Relaxed structures from a DFT study of Rh on Si's site in Si2ON2 (Cmc21)

They can include metastable forms and reference structures, such as a clean host or a free molecule. Learned potentials proposed many of the starting structures, and made any amorphous part.

A periodic cell (N32O16RhSi31, charge +2, net moment 1 μB), relaxed in DD-RSH-CAM:
80
Lattice="8.8846 -5.5009 0 -8.8846 -5.5009 0 0 -5.5009 -9.712" pbc="T T T"
Si -1.568 -10.201 -9.708
O 4.501 -12.612 -9.563
Rh -7.398 -10.093 -9.585
O -0.224 -15.147 -9.466
O -4.466 -12.593 -9.546
O 0.006 -9.929 -9.493
N 1.994 -11.686 -8.952
N 6.915 -11.675 -8.951
N 2.469 -8.935 -8.951
N -2.612 -14.422 -8.943
N 2.645 -14.38 -8.926
N -6.904 -11.734 -8.947
N -1.98 -11.687 -8.941
N -2.451 -8.936 -8.943
Si -1.566 -11.835 -7.281
Si 1.573 -11.829 -7.285
Si -2.81 -9.075 -7.272
Si 2.855 -9.085 -7.275
Si 5.977 -9.058 -7.257
Si -1.593 -6.302 -7.281
Si -5.938 -9.061 -7.195
Si 1.563 -6.341 -7.228
O 0.011 -12.133 -7.098
O -0.006 -6.555 -7.107
O -4.389 -9.359 -7.035
O 4.413 -9.337 -7.019
N -2.473 -13.073 -6.512
N 2.488 -13.069 -6.515
N -6.9 -10.319 -6.548
N -1.928 -10.332 -6.518
N 1.956 -10.333 -6.521
N 6.886 -10.318 -6.525
N -2.446 -7.573 -6.52
N 2.455 -7.587 -6.512
Si -1.565 -10.181 -4.851
Si 1.566 -10.18 -4.862
Si -5.993 -7.426 -4.854
Si -2.853 -7.429 -4.86
Si 2.879 -7.419 -4.86
Si 6.025 -7.431 -4.851
Si -1.586 -4.682 -4.864
Si 1.557 -4.673 -4.867
O -0.007 -4.413 -4.68
O 0.009 -9.913 -4.605
O -4.431 -7.165 -4.643
O 4.445 -7.17 -4.63
N -1.97 -11.677 -4.09
N 1.983 -11.676 -4.089
N -6.435 -8.921 -4.109
N -2.461 -8.925 -4.099
N 2.471 -8.926 -4.092
N 6.427 -8.926 -4.089
N -1.975 -6.172 -4.093
N 1.977 -6.168 -4.107
Si -2.891 -9.053 -2.451
Si 2.964 -8.992 -2.478
Si -7.342 -6.415 -2.476
Si 1.552 -6.319 -2.452
Si 2.858 -3.603 -2.458
Si -1.576 -6.334 -2.435
Si 7.276 -6.302 -2.43
Si -2.812 -3.584 -2.428
O -0.007 -11.949 -2.172
O -4.463 -9.319 -2.237
O 4.479 -9.346 -2.19
O -0.001 -6.621 -2.231
N 2.084 -10.369 -1.656
N -2.067 -10.337 -1.664
N -6.452 -7.605 -1.678
N -2.474 -7.58 -1.664
N 2.463 -7.582 -1.671
N 6.475 -7.6 -1.662
N -1.957 -4.844 -1.658
N 1.974 -4.843 -1.67
Si -2.888 -7.408 -0.009
Si 2.946 -7.341 -0.045
Si 1.566 -4.693 -0.008
Si 7.112 -4.669 -0.006
Si -2.814 -1.952 -0.008
Si 2.897 -1.993 -0.042

A periodic cell (N32O16RhSi31, charge +1), relaxed in DD-RSH-CAM:
80
Lattice="8.8846 -5.5009 0 -8.8846 -5.5009 0 0 -5.5009 -9.712" pbc="T T T"
Si -1.571 -10.191 -9.71
Si 7.126 -10.149 -9.707
O 4.49 -12.618 -9.558
O -4.487 -12.579 -9.548
O 0.006 -9.938 -9.496
O -0.228 -15.103 -9.424
N -6.958 -11.72 -8.956
N -2.636 -14.412 -8.943
N 2.642 -14.405 -8.925
N -1.995 -11.677 -8.943
N 1.998 -11.682 -8.947
N 6.913 -11.66 -8.944
N -2.445 -8.921 -8.942
N 2.467 -8.928 -8.95
Si -1.567 -11.824 -7.286
Si 1.578 -11.833 -7.285
Si -2.815 -9.066 -7.272
Si 2.842 -9.072 -7.277
Si 5.965 -9.047 -7.256
Si -1.59 -6.291 -7.274
Si 1.559 -6.32 -7.26
Si -5.945 -9.087 -7.216
O 0.007 -12.126 -7.105
O -0.013 -6.539 -7.064
O -4.385 -9.356 -7.024
O 4.404 -9.324 -7.007
N -2.473 -13.06 -6.515
N 2.486 -13.084 -6.524
N -6.886 -10.331 -6.526
N -1.926 -10.32 -6.517
N 1.958 -10.335 -6.524
N 6.877 -10.305 -6.523
N -2.452 -7.564 -6.518
N 2.439 -7.578 -6.519
Si 1.58 -10.185 -4.858
Si -6.003 -7.442 -4.858
Si -2.857 -7.423 -4.857
Si 2.876 -7.426 -4.865
Si 6.025 -7.415 -4.851
Si -1.582 -4.671 -4.864
Si 1.568 -4.689 -4.859
Si -1.556 -10.173 -4.85
O 4.446 -7.154 -4.651
O -0.002 -4.423 -4.68
O 0.017 -9.914 -4.615
O -4.435 -7.178 -4.647
N -1.97 -11.663 -4.083
N 1.988 -11.686 -4.102
N -6.43 -8.935 -4.104
N -2.447 -8.914 -4.095
N 2.488 -8.93 -4.106
N 6.444 -8.906 -4.091
N -1.989 -6.158 -4.092
N 1.977 -6.182 -4.093
Si 2.93 -9.044 -2.464
Si -7.301 -6.372 -2.458
Si -2.887 -9.05 -2.446
Si -1.586 -6.32 -2.432
Si 1.554 -6.337 -2.437
Si 7.308 -6.294 -2.424
Si -2.815 -3.557 -2.431
Si 2.855 -3.605 -2.447
O 0.011 -11.979 -2.187
O -4.456 -9.335 -2.247
O 4.487 -9.28 -2.22
O -0.013 -6.611 -2.232
N 2.116 -10.389 -1.718
N -2.038 -10.322 -1.66
N -6.46 -7.626 -1.677
N -2.488 -7.567 -1.664
N 2.437 -7.608 -1.653
N 6.485 -7.581 -1.655
N 1.981 -4.857 -1.664
N -1.965 -4.827 -1.66
Rh 1.458 -10.055 -0.007
Si -2.916 -7.396 -0.01
Si 2.927 -7.37 -0.031
Si 1.575 -4.691 -0.004
Si 2.856 -1.954 -0.036
Si -2.821 -1.935 -0.006

A periodic cell (N32O16RhSi31, net moment 1 μB), relaxed in DD-RSH-CAM:
80
Lattice="8.8846 -5.5009 0 -8.8846 -5.5009 0 0 -5.5009 -9.712" pbc="T T T"
Si -2.949 -12.869 -9.707
Si -1.557 -10.169 -9.697
Si -2.841 -7.416 -9.705
O 4.462 -12.656 -9.574
O -4.514 -12.526 -9.563
Si 7.144 -10.096 -9.625
O 0.027 -9.94 -9.502
O -0.288 -15.094 -9.146
N 1.988 -11.713 -8.969
N 2.505 -8.958 -8.97
N 1.866 -6.272 -8.976
N 2.576 -14.442 -8.95
N -2.008 -11.653 -8.933
N 6.853 -11.635 -8.916
N -2.424 -8.897 -8.929
N 6.163 -8.884 -8.93
Si 1.577 -11.858 -7.308
Si -1.572 -11.804 -7.278
Si -5.979 -9.111 -7.286
Si -2.835 -9.051 -7.267
Si 2.835 -9.08 -7.289
Si -1.609 -6.273 -7.264
Si 1.533 -6.329 -7.295
Si 5.943 -9.021 -7.239
O -0.001 -12.107 -7.103
O -4.403 -9.349 -7.054
O 4.39 -9.306 -6.955
O -0.04 -6.537 -7.037
N 1.962 -10.357 -6.55
N 2.475 -13.113 -6.545
N -2.473 -13.036 -6.499
N -6.876 -10.361 -6.537
N -1.938 -10.302 -6.501
N 6.857 -10.285 -6.507
N -2.467 -7.552 -6.502
N 2.412 -7.592 -6.536
Si 1.598 -10.21 -4.881
Si -6.009 -7.479 -4.888
Si 2.878 -7.449 -4.89
Si -1.574 -4.652 -4.86
Si 1.584 -4.72 -4.88
Si -1.544 -10.15 -4.838
Si -2.861 -7.409 -4.843
Si 6.036 -7.385 -4.833
O 4.449 -7.149 -4.664
O 0.013 -4.439 -4.686
O 0.034 -9.909 -4.633
O -4.444 -7.194 -4.646
N 1.966 -11.732 -4.153
N -1.969 -11.627 -4.051
N -6.405 -8.973 -4.118
N 2.525 -8.961 -4.14
N -2.416 -8.886 -4.068
N 6.493 -8.866 -4.079
N 1.973 -6.215 -4.107
N -2.008 -6.13 -4.079
Si 2.96 -9.083 -2.487
Si -7.246 -6.367 -2.485
Si 2.874 -3.627 -2.457
Si -2.86 -9.036 -2.416
Si 1.564 -6.366 -2.448
Si -1.587 -6.298 -2.421
Si 7.346 -6.251 -2.388
Si -2.776 -3.515 -2.422
O 0.051 -11.947 -2.18
O -4.43 -9.354 -2.25
O 4.533 -9.226 -2.249
O -0.015 -6.606 -2.243
N 2.231 -10.439 -1.783
N -6.453 -7.656 -1.696
N 2.426 -7.646 -1.679
N 2 -4.885 -1.678
N -1.976 -10.273 -1.61
N -2.498 -7.536 -1.648
N 6.514 -7.542 -1.634
N -1.942 -4.798 -1.65
Rh 1.369 -10.122 -0.102
Si 2.892 -7.451 -0.034
Si 1.599 -4.716 -0.016
Si 2.834 -1.95 -0.042

A periodic cell (N32O16RhSi31, charge -1), relaxed in DD-RSH-CAM:
80
Lattice="8.8846 -5.5009 0 -8.8846 -5.5009 0 0 -5.5009 -9.712" pbc="T T T"
Si -2.985 -12.861 -9.683
Si -1.562 -10.163 -9.679
Si -2.862 -7.413 -9.693
O 4.432 -12.712 -9.636
O -4.549 -12.537 -9.556
Si 7.165 -10.084 -9.542
O 0.027 -9.966 -9.5
N 2.493 -14.491 -8.978
N 1.983 -11.749 -8.983
N 2.511 -8.993 -8.984
N 1.796 -6.31 -8.997
O -0.313 -15.208 -8.932
N -2.039 -11.638 -8.914
N 6.764 -11.627 -8.874
N -2.421 -8.89 -8.909
N 6.147 -8.863 -8.903
Si 1.577 -11.884 -7.323
Si -1.582 -11.793 -7.265
Si -6.033 -9.147 -7.347
Si -2.872 -9.052 -7.255
Si 2.823 -9.087 -7.301
Si 1.489 -6.34 -7.338
Si 5.934 -9.006 -7.216
Si -1.64 -6.271 -7.246
O -0.011 -12.083 -7.108
O -4.439 -9.361 -7.086
O -0.08 -6.56 -7.007
O 4.379 -9.277 -6.938
N 2.453 -13.148 -6.559
N 1.974 -10.384 -6.565
N 2.383 -7.604 -6.552
N -2.461 -13.027 -6.473
N -6.892 -10.394 -6.544
N -1.963 -10.297 -6.476
N 6.82 -10.286 -6.476
N -2.501 -7.556 -6.48
Si 1.613 -10.232 -4.894
Si -6.035 -7.521 -4.907
Si 2.884 -7.47 -4.915
Si 1.582 -4.761 -4.894
Si -1.534 -10.134 -4.82
Si -2.884 -7.413 -4.822
Si 6.055 -7.364 -4.807
Si -1.581 -4.654 -4.847
O 0.049 -9.892 -4.652
O 4.458 -7.138 -4.68
O 0.009 -4.483 -4.68
O -4.471 -7.228 -4.634
N 1.929 -11.777 -4.185
N 2.568 -8.991 -4.17
N -6.41 -9.014 -4.127
N 6.542 -8.838 -4.062
N 1.968 -6.252 -4.114
N -2.05 -6.12 -4.058
N -1.94 -11.61 -4.008
N -2.404 -8.876 -4.035
Si 3.003 -9.114 -2.504
Si 1.554 -6.404 -2.457
Si -7.165 -6.339 -2.488
Si 2.864 -3.654 -2.46
Si -2.86 -9.033 -2.38
Si -1.61 -6.291 -2.407
Si -2.724 -3.47 -2.408
O -4.432 -9.372 -2.253
O 4.586 -9.07 -2.279
O -0.037 -6.609 -2.259
Si 7.4 -6.201 -2.336
O 0.12 -11.785 -2.102
N 2.44 -10.506 -1.824
N -6.48 -7.698 -1.703
N 2.379 -7.697 -1.697
N 1.996 -4.922 -1.687
N -1.96 -10.24 -1.552
N -2.524 -7.52 -1.625
N 6.604 -7.522 -1.595
N -1.946 -4.786 -1.634
Rh 1.266 -10.182 -0.241
Si 2.851 -7.535 -0.043
Si 1.606 -4.75 -0.02
Si 2.787 -1.951 -0.039

A periodic cell (N32O16RhSi31, charge -2, net moment 1 μB), relaxed in DD-RSH-CAM:
80
Lattice="8.8846 -5.5009 0 -8.8846 -5.5009 0 0 -5.5009 -9.712" pbc="T T T"
Si -2.998 -12.876 -9.686
Si -1.565 -10.17 -9.68
Si -2.869 -7.408 -9.695
O 4.452 -12.601 -9.648
O -4.549 -12.515 -9.558
Si 7.174 -10.091 -9.532
O 0.021 -9.942 -9.498
N 2.586 -14.417 -8.96
N 1.972 -11.725 -8.982
N 2.549 -9.012 -8.985
N 1.752 -6.391 -8.985
N -2.023 -11.66 -8.923
N 6.81 -11.651 -8.88
N -2.456 -8.905 -8.918
N 6.094 -8.893 -8.919
O -0.378 -15.164 -8.824
Si -6.007 -9.11 -7.359
Si 1.505 -6.327 -7.358
Si 1.584 -11.876 -7.319
Si -1.573 -11.811 -7.272
Si 2.821 -9.078 -7.295
Si -2.867 -9.056 -7.249
Si 5.923 -9.026 -7.223
Si -1.61 -6.27 -7.247
O -0.005 -12.099 -7.099
O -4.421 -9.356 -7.008
O -0.062 -6.542 -6.962
O 4.374 -9.293 -6.907
N -6.879 -10.369 -6.556
N 1.955 -10.366 -6.561
N 2.472 -13.12 -6.542
N -2.468 -13.041 -6.486
N -1.946 -10.308 -6.491
N 6.806 -10.301 -6.471
N -2.47 -7.566 -6.478
N 2.398 -7.591 -6.548
Si 1.622 -10.228 -4.88
Si -6.015 -7.505 -4.899
Si 2.87 -7.457 -4.914
Si 1.592 -4.736 -4.912
Si -1.531 -10.155 -4.828
Si -2.861 -7.422 -4.823
Si 6.036 -7.38 -4.818
Si -1.573 -4.656 -4.85
O 4.449 -7.137 -4.676
O 0.014 -4.448 -4.685
O 0.047 -9.917 -4.638
O -4.443 -7.222 -4.631
N 1.96 -11.765 -4.187
N 2.551 -8.965 -4.17
N -6.395 -9.001 -4.125
N 6.515 -8.856 -4.064
N 1.966 -6.224 -4.12
N -2.013 -6.134 -4.057
N -1.979 -11.618 -4.027
N -2.393 -8.893 -4.036
Si 2.961 -9.097 -2.491
Si 1.576 -6.375 -2.456
Si -7.198 -6.344 -2.487
Si 2.88 -3.632 -2.457
Si -2.84 -9.056 -2.378
Si -1.59 -6.304 -2.401
Si 7.382 -6.249 -2.361
Si -2.761 -3.499 -2.408
O -4.413 -9.387 -2.253
O 4.557 -9.174 -2.273
O 0.075 -11.994 -2.247
O -0.016 -6.609 -2.243
N 2.288 -10.452 -1.87
N -6.437 -7.674 -1.705
N 2.448 -7.629 -1.712
N 1.986 -4.885 -1.69
N -1.922 -10.266 -1.556
N -2.504 -7.54 -1.625
N 6.555 -7.543 -1.609
N -1.945 -4.801 -1.637
Rh 1.151 -10.15 -0.256
Si 2.878 -7.503 -0.029
Si 1.607 -4.732 -0.016
Si 2.773 -1.942 -0.022

A periodic cell (N32O16RhSi31, charge -3, net moment 2 μB), relaxed in DD-RSH-CAM:
80
Lattice="8.8846 -5.5009 0 -8.8846 -5.5009 0 0 -5.5009 -9.712" pbc="T T T"
Si 2.832 -12.998 -9.705
Si 2.818 -7.432 -9.704
O -4.465 -12.662 -9.561
O 4.411 -12.638 -9.58
Si 7.418 -10.175 -9.584
O 0 -9.92 -9.542
N -2.499 -14.398 -8.959
N -2.001 -11.659 -8.953
N 1.953 -11.692 -8.967
N 6.851 -11.709 -8.991
N 2.517 -8.994 -8.974
N -2.48 -8.919 -8.966
N 2.464 -14.389 -8.916
N 1.904 -6.341 -8.904
O 8.419 -10.192 -8.211
Si -1.359 -6.088 -7.4
Si -1.584 -11.785 -7.291
Si 1.586 -11.847 -7.301
Si -6.013 -9.08 -7.341
Si 2.873 -9.073 -7.301
Si -2.839 -8.975 -7.279
Si 6.028 -9.043 -7.283
Si 1.593 -6.342 -7.296
O -0.008 -12.047 -7.095
O -4.411 -9.263 -7.053
O 4.451 -9.292 -7.094
O 0.059 -6.699 -6.863
N -2.382 -7.498 -6.557
N 2.442 -13.099 -6.514
N -2.456 -13.041 -6.51
N -6.826 -10.361 -6.506
N 2.01 -10.351 -6.536
N -1.973 -10.288 -6.528
N 2.499 -7.602 -6.51
N 6.776 -10.318 -6.437
Si -1.554 -10.152 -4.868
Si 1.618 -10.206 -4.865
Si -5.999 -7.461 -4.885
Si -2.819 -7.398 -4.922
Si 2.884 -7.449 -4.873
Si -1.587 -4.668 -4.852
Si 1.596 -4.702 -4.885
Si 6.035 -7.399 -4.849
O 0.032 -9.936 -4.685
O -4.416 -7.196 -4.694
O 0.008 -4.428 -4.688
O 4.459 -7.148 -4.644
N 1.989 -11.723 -4.143
N -1.992 -11.63 -4.086
N -6.408 -8.948 -4.099
N -2.409 -8.884 -4.095
N 2.511 -8.938 -4.131
N 6.454 -8.885 -4.076
N 1.989 -6.191 -4.097
N -1.996 -6.144 -4.068
Si -7.313 -6.318 -2.464
Si -2.826 -9.062 -2.427
Si 2.83 -9.095 -2.437
Si -1.582 -6.3 -2.425
Si 1.594 -6.327 -2.438
Si 7.31 -6.288 -2.412
Si 2.877 -3.564 -2.437
Si -2.878 -3.545 -2.432
O -0.014 -12.165 -2.307
O -4.419 -9.313 -2.263
O 4.437 -9.324 -2.251
O 0.001 -6.542 -2.236
N 1.895 -10.319 -1.862
N -6.434 -7.591 -1.68
N -2.452 -7.558 -1.66
N 2.456 -7.58 -1.687
N 6.403 -7.559 -1.678
N -1.992 -4.808 -1.662
N 1.998 -4.834 -1.676
N -1.962 -10.306 -1.641
Rh 0.885 -10.166 -0.096
Si -2.895 -7.428 -0.005
Si -1.589 -4.664 0
Si 1.589 -4.702 -0.009
Si -2.908 -1.923 -0.015

A periodic cell (N32O16RhSi31, charge -4, net moment 1 μB), relaxed in DD-RSH-CAM:
80
Lattice="8.8846 -5.5009 0 -8.8846 -5.5009 0 0 -5.5009 -9.712" pbc="T T T"
Rh 0.846 -15.523 -9.711
Si 2.915 -12.961 -9.702
Si 1.57 -10.202 -9.711
Si 7.542 -10.21 -9.654
Si 2.799 -7.415 -9.698
O -4.469 -12.694 -9.567
O 4.47 -12.493 -9.639
O -0.027 -9.944 -9.53
N -2.491 -14.45 -8.985
N -2.012 -11.69 -8.961
N 1.966 -11.691 -8.961
N 6.929 -11.732 -8.993
N 2.485 -8.983 -8.967
N -2.517 -8.934 -8.968
N -6.163 -8.876 -8.92
N 1.899 -6.318 -8.905
O 8.429 -10.159 -8.098
Si -1.307 -6.044 -7.411
Si -1.579 -11.815 -7.305
Si 1.595 -11.842 -7.297
Si -5.943 -9.064 -7.321
Si 2.866 -9.062 -7.299
Si 6.033 -9.083 -7.319
Si -2.815 -8.98 -7.266
Si 1.599 -6.312 -7.301
O 0.001 -12.068 -7.109
O 4.443 -9.29 -7.115
O -4.367 -9.271 -6.926
O 0.083 -6.691 -6.824
N -2.349 -7.511 -6.558
N -2.451 -13.075 -6.531
N 2.452 -13.085 -6.504
N -6.801 -10.337 -6.502
N -1.947 -10.312 -6.55
N 2 -10.34 -6.527
N 2.503 -7.588 -6.512
N 6.72 -10.357 -6.422
Si -1.563 -10.173 -4.88
Si -6.006 -7.439 -4.867
Si -2.82 -7.416 -4.937
Si 2.875 -7.439 -4.873
Si 6.03 -7.432 -4.872
Si -1.608 -4.693 -4.857
Si 1.587 -4.688 -4.891
Si 1.61 -10.193 -4.85
O 0.02 -9.943 -4.682
O -4.416 -7.192 -4.692
O 4.457 -7.165 -4.658
O -0.009 -4.439 -4.71
N -2.001 -11.661 -4.127
N 2.002 -11.693 -4.115
N -6.447 -8.922 -4.091
N -2.436 -8.91 -4.114
N 2.487 -8.915 -4.118
N 6.434 -8.912 -4.079
N -1.995 -6.171 -4.065
N 1.994 -6.172 -4.093
O -0.039 -12.192 -2.386
Si -2.859 -9.095 -2.444
Si 2.799 -9.086 -2.413
Si -7.358 -6.271 -2.426
Si -1.59 -6.328 -2.423
Si 1.593 -6.316 -2.431
Si 7.286 -6.31 -2.444
Si -2.897 -3.567 -2.431
Si 2.837 -3.533 -2.43
O -4.463 -9.284 -2.283
O 4.413 -9.335 -2.256
O -0.001 -6.546 -2.238
N 1.817 -10.265 -1.833
N -2.048 -10.363 -1.694
N -6.465 -7.562 -1.669
N -2.458 -7.591 -1.674
N 6.42 -7.598 -1.687
N 2.476 -7.55 -1.677
N -2.016 -4.837 -1.661
N 1.968 -4.814 -1.669
Si -2.896 -7.482 -0.012
Si -1.62 -4.685 0.001
Si -2.869 -1.901 -0.02

A periodic cell (N32O16RhSi31, charge -5), relaxed in DD-RSH-CAM:
80
Lattice="8.8846 -5.5009 0 -8.8846 -5.5009 0 0 -5.5009 -9.712" pbc="T T T"
Si 2.901 -12.972 -9.695
Si 1.576 -10.201 -9.7
Si 2.845 -7.414 -9.691
O -4.43 -12.705 -9.643
O 4.458 -12.49 -9.638
O -0.023 -9.934 -9.53
N -2.528 -14.457 -8.978
N -2.002 -11.687 -8.968
N 6.914 -11.681 -9.01
N 2.491 -8.982 -8.957
N -2.511 -8.919 -8.973
N 1.968 -11.686 -8.949
N -6.154 -8.875 -8.91
N -6.79 -11.777 -8.844
O 8.462 -10.146 -8.072
Si -1.27 -5.984 -7.462
Si 1.591 -11.851 -7.289
Si -1.581 -11.819 -7.31
Si -5.943 -9.074 -7.321
Si 2.854 -9.062 -7.282
Si 6.016 -9.091 -7.325
Si -2.819 -8.974 -7.271
Si 1.635 -6.306 -7.298
O -0.002 -12.072 -7.097
O 4.427 -9.3 -7.076
O -4.367 -9.29 -6.92
O 0.097 -6.696 -6.888
N -1.944 -10.311 -6.562
N -2.362 -7.514 -6.561
N -2.464 -13.077 -6.54
N 2.446 -13.094 -6.494
N -6.79 -10.34 -6.476
N 1.99 -10.346 -6.513
N 2.485 -7.602 -6.477
N 6.713 -10.36 -6.423
Si -2.834 -7.419 -4.951
Si -1.574 -10.179 -4.889
Si -6.023 -7.44 -4.857
Si 2.87 -7.448 -4.851
Si 6.024 -7.441 -4.881
Si -1.617 -4.702 -4.861
Si 1.583 -4.692 -4.88
Si 1.601 -10.203 -4.831
O 0.009 -9.939 -4.68
O -4.431 -7.19 -4.686
O -0.016 -4.455 -4.699
O 4.453 -7.173 -4.645
N -2.004 -11.673 -4.149
N 1.986 -11.702 -4.099
N -6.468 -8.921 -4.077
N -2.453 -8.914 -4.136
N 2.481 -8.923 -4.102
N 6.429 -8.918 -4.08
N -2.003 -6.178 -4.07
N 1.996 -6.172 -4.078
Si -2.872 -9.097 -2.466
Si 7.267 -6.308 -2.454
O -0.061 -12.207 -2.43
Si 2.795 -9.092 -2.395
Si -7.384 -6.269 -2.394
Si -1.586 -6.333 -2.429
Si 1.599 -6.319 -2.417
Si -2.9 -3.565 -2.426
Si 2.819 -3.522 -2.418
O 4.415 -9.344 -2.254
O -4.48 -9.247 -2.296
O 0.004 -6.525 -2.254
N 1.834 -10.276 -1.827
N -2.109 -10.379 -1.734
N -2.44 -7.602 -1.692
N 6.413 -7.598 -1.686
N 2.497 -7.543 -1.68
N -2.011 -4.838 -1.665
N 1.973 -4.816 -1.658
N -6.498 -7.571 -1.645
Si -1.283 -10.124 -0.001
Rh 0.819 -10.094 -0.003
Si -2.862 -7.497 -0.026
Si -1.619 -4.676 -0.001
Si -2.871 -1.868 -0.015

A periodic cell (N32O16RhSi31, charge +3), relaxed in DD-RSH-CAM:
80
Lattice="8.8846 -5.5009 0 -8.8846 -5.5009 0 0 -5.5009 -9.712" pbc="T T T"
Si 1.494 -10.113 -9.617
O -0.049 -9.81 -9.627
O -0.196 -14.968 -9.453
O -4.454 -12.55 -9.517
N -2.606 -14.382 -8.953
N -1.971 -11.627 -8.959
N 6.888 -11.611 -8.966
N -2.522 -8.864 -8.965
N 1.975 -11.612 -8.917
N 2.401 -8.844 -8.891
N -6.704 -11.456 -8.789
N -6.074 -10.252 -8.769
Si 1.598 -11.907 -7.273
Si -1.545 -11.797 -7.298
Si -2.804 -9.049 -7.28
Si 5.986 -9.011 -7.268
Si -1.636 -6.267 -7.301
Si 2.852 -9.104 -7.232
O -0.049 -6.603 -7.192
O 0.023 -12.146 -7.117
Si -5.922 -9.317 -7.105
Si 1.497 -6.364 -7.125
O -4.359 -9.433 -6.988
O 4.419 -9.311 -7.039
N -6.422 -7.749 -6.587
N -2.486 -13.015 -6.532
N 2.011 -10.412 -6.509
N -1.867 -10.278 -6.544
N 6.905 -10.273 -6.534
N 2.409 -7.619 -6.477
N -2.49 -7.535 -6.539
N 1.953 -4.926 -6.357
Si -1.522 -10.151 -4.867
Si 1.6 -10.242 -4.857
Si -6.024 -7.543 -4.881
Si -2.88 -7.426 -4.874
Si 6.012 -7.369 -4.869
Si -1.635 -4.649 -4.858
Si 2.882 -7.448 -4.839
O -4.471 -7.267 -4.671
Si 1.497 -4.737 -4.733
O 0.054 -9.919 -4.606
O 4.428 -7.091 -4.642
O -0.055 -4.44 -4.57
N 1.969 -11.783 -4.139
N -1.96 -11.634 -4.105
N 2.521 -8.969 -4.124
N -2.412 -8.893 -4.106
N 6.39 -8.873 -4.114
N -2.065 -6.134 -4.102
N -6.448 -9.007 -4.011
N 1.914 -6.257 -4.033
Si 2.931 -9.071 -2.496
Si -2.816 -9.04 -2.454
Si -7.321 -6.479 -2.5
Si 7.324 -6.278 -2.451
Si -2.849 -3.501 -2.453
Si 1.432 -6.454 -2.44
Si -1.69 -6.265 -2.443
Si 2.95 -3.669 -2.39
O 0.011 -12.078 -2.205
O -4.382 -9.378 -2.207
O 4.461 -9.215 -2.181
O -0.106 -6.493 -2.184
N 2.072 -10.43 -1.845
N -1.945 -10.288 -1.673
N -2.508 -7.544 -1.668
N 6.463 -7.533 -1.685
N -2.053 -4.786 -1.674
N -6.472 -7.697 -1.619
N 2.293 -7.712 -1.59
N 2.246 -5.102 -1.478
Si 2.986 -6.61 -0.454
Rh 1.485 -9.894 -0.233
Si -2.873 -7.371 -0.005
O 4.443 -6.965 -0.005
Si -1.643 -4.631 -0.029
Si 7.188 -4.599 0.001
Si -2.843 -1.866 -0.048
Si 2.925 -1.949 -0.008

A periodic cell (N32O16RhSi31, charge +3), relaxed in DD-RSH-CAM:
80
Lattice="8.8846 -5.5009 0 -8.8846 -5.5009 0 0 -5.5009 -9.712" pbc="T T T"
Si -2.909 -12.914 -9.701
Si -1.571 -10.199 -9.69
O 4.498 -12.608 -9.565
Rh -7.397 -10.092 -9.589
O -0.222 -15.139 -9.462
O -4.478 -12.591 -9.532
O 0 -9.939 -9.499
N 1.99 -11.691 -8.95
N 6.918 -11.676 -8.951
N -2.622 -14.429 -8.945
N 2.653 -14.386 -8.923
N -6.92 -11.734 -8.949
N -1.983 -11.694 -8.941
N -2.457 -8.935 -8.944
N 2.464 -8.939 -8.947
Si -1.558 -11.847 -7.281
Si 1.574 -11.833 -7.284
Si -2.809 -9.092 -7.28
Si 2.847 -9.093 -7.273
Si 5.96 -9.06 -7.266
Si -1.58 -6.305 -7.293
Si -5.936 -9.065 -7.196
Si 1.568 -6.342 -7.228
O 0.012 -12.149 -7.094
O -0.003 -6.554 -7.084
O -4.382 -9.347 -7.01
O 4.406 -9.349 -7.011
N -2.466 -13.087 -6.51
N 2.496 -13.07 -6.512
N -6.893 -10.324 -6.542
N -1.925 -10.34 -6.52
N 1.948 -10.339 -6.517
N 6.887 -10.319 -6.535
N -2.434 -7.58 -6.52
N 2.455 -7.593 -6.514
Si -1.553 -10.201 -4.856
Si 1.564 -10.18 -4.86
Si -2.911 -7.507 -4.9
Si -6.012 -7.421 -4.851
Si 2.886 -7.434 -4.865
Si 6.021 -7.427 -4.855
Si 1.596 -4.689 -4.864
Si -1.552 -4.6 -4.914
O 0.01 -4.484 -4.667
O 0.007 -9.91 -4.597
O 4.451 -7.184 -4.628
O -4.434 -7.135 -4.617
N -1.965 -11.687 -4.086
N 1.979 -11.674 -4.083
N -6.433 -8.918 -4.105
N -2.451 -8.929 -4.095
N 2.474 -8.932 -4.089
N 6.43 -8.938 -4.082
N -2.01 -6.162 -4.085
N 2.002 -6.177 -4.105
Si 2.961 -9.001 -2.474
Si -7.338 -6.416 -2.467
Si 1.572 -6.327 -2.458
Si -2.898 -9.069 -2.441
Si 7.286 -6.306 -2.425
Si -2.816 -3.575 -2.413
Si 2.85 -3.609 -2.45
O -0.005 -6.642 -2.318
Si -1.566 -6.345 -2.345
O -0.003 -11.956 -2.166
O -4.467 -9.326 -2.247
O 4.482 -9.348 -2.196
N 2.088 -10.375 -1.653
N -2.056 -10.337 -1.665
N -6.448 -7.611 -1.676
N -2.491 -7.584 -1.654
N 2.449 -7.595 -1.662
N 6.481 -7.601 -1.657
N 1.962 -4.852 -1.668
N -1.962 -4.848 -1.651
Si 2.943 -7.347 -0.039
Si 1.565 -4.697 -0.002
Si 7.12 -4.668 -0.005
Si 2.886 -1.995 -0.037
Si -2.821 -1.946 -0.006
